Relaxed structures: NiO

One point defect at a time was put into NiO: Ni vacancy; H interstitial. The perfect cell has 28 atoms. Its lattice was held, and the atoms relaxed.

A neutral Ni vacancy in NiO (R-3m), 28-atom cell, spin-polarized, relaxed in PBEsol (VASP):
{"group": "R-3", "cell": {"a": 7.734, "c": 14.179}, "sites": [["Ni", "3b", 0, 0, 0.5], ["Ni", "18f", 0.05, 0.2337, 0.1628], ["Ni", "18f", 0.0534, 0.2474, 0.6671], ["O", "6c", 0, 0, 0.2507], ["O", "18f", 0.0461, 0.2365, 0.4159], ["O", "18f", 0.0485, 0.2565, 0.9089]]}

A neutral H interstitial in NiO (R-3m), 28-atom cell, spin-polarized, relaxed in PBEsol (VASP):
{"group": "R3", "cell": {"a": 7.734, "c": 14.179}, "sites": [["H", "3a", 0, 0, 0.2668], ["Ni", "3a", 0, 0, 0.0685], ["Ni", "3a", 0, 0, 0.5674], ["Ni", "9b", 0.0452, 0.2359, 0.7351], ["Ni", "9b", 0.0529, 0.2574, 0.2313], ["Ni", "9b", 0.1376, 0.7198, 0.0702], ["Ni", "9b", 0.1415, 0.7108, 0.5691], ["O", "3a", 0, 0, 0.3389], ["O", "3a", 0, 0, 0.8188], ["O", "9b", 0.0452, 0.2378, 0.9852], ["O", "9b", 0.0617, 0.2414, 0.483], ["O", "9b", 0.1429, 0.7128, 0.3177], ["O", "9b", 0.1483, 0.7165, 0.8206]]}
